Relaxed structures: CsKF2

One point defect at a time was put into CsKF2: F vacancy (next to 4 Cs and 2 K); K vacancy; Cs vacancy. The perfect cell has 32 atoms. Its lattice was held, and the atoms relaxed.

CsKF2 (P4/mmm), relaxed in PBEsol (Quantum ESPRESSO):
{"group": "P4/mmm", "cell": {"a": 4.03, "c": 5.676}, "sites": [["Cs", "1d", 0.5, 0.5, 0.5], ["F", "1b", 0, 0, 0.5], ["F", "1c", 0.5, 0.5, 0], ["K", "1a", 0, 0, 0]]}

A neutral F vacancy (next to 4 Cs and 2 K) in CsKF2 (P4/mmm), 32-atom cell, spin-polarized, relaxed in PBEsol (Quantum ESPRESSO):
31
Lattice="8.0598 0 5.6763 0 8.0598 5.6763 -8.0598 0 5.6763" pbc="T T T"
F 0 4.026 2.835
K -4.029 0.004 5.671
K 4.03 0.004 5.671
F -2.034 2.031 5.678
F 2.034 2.031 5.678
K -4.029 4.026 5.673
K 0 4.028 5.671
K 4.03 4.026 5.673
Cs -6.024 2.035 8.51
Cs -2.029 2.029 8.511
Cs 2.03 2.029 8.511
Cs 6.025 2.035 8.51
F -4.028 4.028 8.502
F 0 4.032 8.517
F 4.028 4.028 8.502
Cs -6.027 6.027 8.509
Cs -2.034 6.024 8.51
Cs 2.035 6.024 8.51
Cs 6.027 6.027 8.509
F -4.026 8.059 8.514
F 4.026 8.059 8.514
F -2.042 2.034 11.342
F 2.043 2.034 11.342
K 0 4.03 11.348
F -6.035 6.026 11.341
F 6.035 6.026 11.341
F -2.029 6.028 11.354
F 2.03 6.028 11.354
K 0 8.056 11.552
F 0 8.055 14.184
K 0 8.044 16.817

A neutral K vacancy in CsKF2 (P4/mmm), 32-atom cell, spin-polarized, relaxed in PBEsol (Quantum ESPRESSO):
{"group": "I4/mmm", "cell": {"a": 11.398, "c": 11.353}, "sites": [["Cs", "16n", 0, 0.2468, 0.2457], ["F", "4d", 0, 0.5, 0.25], ["F", "4e", 0, 0, 0.2791], ["F", "8f", 0.25, 0.25, 0.25], ["F", "8i", 0, 0.2768, 0], ["F", "8j", 0, 0.2497, 0.5], ["K", "2b", 0, 0, 0.5], ["K", "4c", 0, 0.5, 0], ["K", "8h", 0.2495, 0.2495, 0]]}

A neutral Cs vacancy in CsKF2 (P4/mmm), 32-atom cell, spin-polarized, relaxed in PBEsol (Quantum ESPRESSO):
{"group": "I4/mmm", "cell": {"a": 11.398, "c": 11.353}, "sites": [["Cs", "2b", 0, 0, 0.5], ["Cs", "4c", 0, 0.5, 0], ["Cs", "8h", 0.2461, 0.2461, 0], ["F", "4d", 0, 0.5, 0.25], ["F", "4e", 0, 0, 0.2555], ["F", "8f", 0.25, 0.25, 0.25], ["F", "8i", 0, 0.2549, 0], ["F", "8j", 0, 0.2492, 0.5], ["K", "16n", 0, 0.2392, 0.2396]]}
